Ca2RhVO6 (P4/mmm)

This crystal was derived from Ca2CoVO6 (P4/mmm; itself made from SrCoO3 by substitution) by replacing Co by Rh.

PBE: plane-wave DFT (VASP), gave the structure
SevenNet-0: machine-learned potential, relaxed for itself

Computing times, on virtual CPUs of a shared server
Method | k-points | One run
PBE (VASP) | 8×8×4 | 2.5 min on 2 CPUs
SevenNet-0 | n/a | under 1 s on 1 CPU
One run is the wall time to compute the 10-atom cell from scratch, at fixed geometry with those k-points, plus any analysis of its bands, orbitals and charges, which differs between methods.

A machine-learned potential finds that this structure, once disturbed, distorts and gains at least 129 meV per atom. The density of states is a broadened average over interpolated bands, and can be 20% or more from the value at the Fermi level itself.

data_Ca2RhVO6
_symmetry_space_group_name_H-M 'P4/mmm'
_symmetry_Int_Tables_number 123
_cell_length_a 3.918
_cell_length_b 3.918
_cell_length_c 7.516
_cell_angle_alpha 90
_cell_angle_beta 90
_cell_angle_gamma 90
loop_
_atom_site_label
_atom_site_fract_x
_atom_site_fract_y
_atom_site_fract_z
O1 0 0.5 0
O2 0 0 0.2597
O3 0 0.5 0.5
Ca1 0.5 0.5 0.2392
V1 0 0 0.5
Rh1 0 0 0

At 0 K, SevenNet-0 finds it unstable, with imaginary vibration at the zone centre (down to 142i cm⁻¹).

Property | PBE | SevenNet-0
Formation energy (eV/atom) | −2.139 | n/a
Volume per atom (Å³) | 11.54 | 11.80
Density of states at E_F (states/eV per atom) | 0.45 | n/a

It has no band gap in PBE, and the states at the Fermi level are mainly Rh d and O p.